Relaxed structures: Na4AlGaF10

Shear strain was applied to Na4AlGaF10 between [100] and [010]. The strain is the decrease of the right angle between them, in hundredths of a radian. Indices refer to the conventional cell of the ordered crystal (C2/m). Only the atoms relaxed in the strained cells.

Na4AlGaF10 (C2/m), relaxed in PBEsol (GPAW) (doubtful: two programs disagree under PBEsol):
{"group": "C2/m", "cell": {"a": 6.53, "b": 10.268, "c": 6.561, "beta": 110.73}, "sites": [["Al", "2d", 0, 0.5, 0.5], ["F", "4i", 0.2134, 0.5, 0.7737], ["F", "8j", 0.1078, 0.1354, 0.8645], ["F", "8j", 0.1378, 0.3742, 0.4037], ["Ga", "2a", 0, 0, 0], ["Na", "4g", 0, 0.3259, 0], ["Na", "4h", 0, 0.1836, 0.5]]}

Na4AlGaF10 (C2/m), +1.8% shear strain between [100] and [010], relaxed in r2SCAN (VASP):
{"group": "P-1", "cell": {"a": 5.967, "b": 6.065, "c": 6.487, "alpha": 101.29, "beta": 100.84, "gamma": 114.99}, "sites": [["Al", "1h", 0.5, 0.5, 0.5], ["F", "2i", 0.0294, 0.7611, 0.1368], ["F", "2i", 0.2362, 0.4918, 0.5994], ["F", "2i", 0.2465, 0.9748, 0.8663], ["F", "2i", 0.2815, 0.286, 0.2284], ["F", "2i", 0.4871, 0.2377, 0.5964], ["Ga", "1a", 0, 0, 0], ["Na", "2i", 0.1848, 0.818, 0.5009], ["Na", "2i", 0.3243, 0.6727, 0.9987]]}

Na4AlGaF10 (C2/m), +1.8% shear strain between [100] and [010], relaxed in PBEsol (GPAW):
{"group": "P-1", "cell": {"a": 6.035, "b": 6.134, "c": 6.561, "alpha": 101.17, "beta": 100.72, "gamma": 115.09}, "sites": [["Al", "1h", 0.5, 0.5, 0.5], ["F", "2i", 0.0301, 0.7607, 0.1366], ["F", "2i", 0.2353, 0.49, 0.5975], ["F", "2i", 0.2467, 0.9745, 0.8654], ["F", "2i", 0.2849, 0.2888, 0.226], ["F", "2i", 0.4858, 0.2372, 0.5945], ["Ga", "1a", 0, 0, 0], ["Na", "2i", 0.1847, 0.8175, 0.5007], ["Na", "2i", 0.3253, 0.6734, 0.9971]]}

Na4AlGaF10 (C2/m), +3.6% shear strain between [100] and [010], relaxed in r2SCAN (VASP):
{"group": "P-1", "cell": {"a": 5.918, "b": 6.115, "c": 6.487, "alpha": 101.51, "beta": 100.61, "gamma": 115.0}, "sites": [["Al", "1h", 0.5, 0.5, 0.5], ["F", "2i", 0.0322, 0.7647, 0.1375], ["F", "2i", 0.2342, 0.493, 0.5995], ["F", "2i", 0.2492, 0.9764, 0.8662], ["F", "2i", 0.2812, 0.2881, 0.2274], ["F", "2i", 0.4842, 0.2385, 0.5947], ["Ga", "1a", 0, 0, 0], ["Na", "2i", 0.186, 0.8191, 0.5006], ["Na", "2i", 0.3236, 0.6715, 0.9915]]}

Na4AlGaF10 (C2/m), +3.6% shear strain between [100] and [010], relaxed in PBEsol (GPAW):
{"group": "P-1", "cell": {"a": 5.985, "b": 6.184, "c": 6.561, "alpha": 101.39, "beta": 100.5, "gamma": 115.1}, "sites": [["Al", "1h", 0.5, 0.5, 0.5], ["F", "2i", 0.0334, 0.7652, 0.1383], ["F", "2i", 0.2342, 0.4917, 0.5988], ["F", "2i", 0.2502, 0.9768, 0.8662], ["F", "2i", 0.283, 0.2917, 0.2253], ["F", "2i", 0.4828, 0.2374, 0.592], ["Ga", "1a", 0, 0, 0], ["Na", "2i", 0.1859, 0.8187, 0.5015], ["Na", "2i", 0.3246, 0.6729, 0.9941]]}

Na4AlGaF10 (C2/m), +5.4% shear strain between [100] and [010], relaxed in r2SCAN (VASP) (doubtful: two programs disagree under PBEsol):
{"group": "P-1", "cell": {"a": 5.87, "b": 6.164, "c": 6.488, "alpha": 101.73, "beta": 100.38, "gamma": 115.02}, "sites": [["Al", "1h", 0.5, 0.5, 0.5], ["F", "2i", 0.0354, 0.7697, 0.1401], ["F", "2i", 0.2341, 0.4958, 0.6019], ["F", "2i", 0.2532, 0.9787, 0.8678], ["F", "2i", 0.2779, 0.2915, 0.2271], ["F", "2i", 0.4808, 0.2382, 0.5919], ["Ga", "1a", 0, 0, 0], ["Na", "2i", 0.1861, 0.8193, 0.502], ["Na", "2i", 0.3233, 0.6718, 0.9917]]}

Na4AlGaF10 (C2/m), +5.4% shear strain between [100] and [010], relaxed in PBEsol (GPAW) (doubtful: two programs disagree under PBEsol):
{"group": "P-1", "cell": {"a": 5.936, "b": 6.234, "c": 6.561, "alpha": 101.61, "beta": 100.27, "gamma": 115.12}, "sites": [["Al", "1h", 0.5, 0.5, 0.5], ["F", "2i", 0.0401, 0.7726, 0.1422], ["F", "2i", 0.236, 0.4966, 0.6042], ["F", "2i", 0.2563, 0.9823, 0.8689], ["F", "2i", 0.2756, 0.2984, 0.2251], ["F", "2i", 0.4769, 0.2353, 0.5858], ["Ga", "1a", 0, 0, 0], ["Na", "2i", 0.1863, 0.8193, 0.5035], ["Na", "2i", 0.3231, 0.672, 0.992]]}
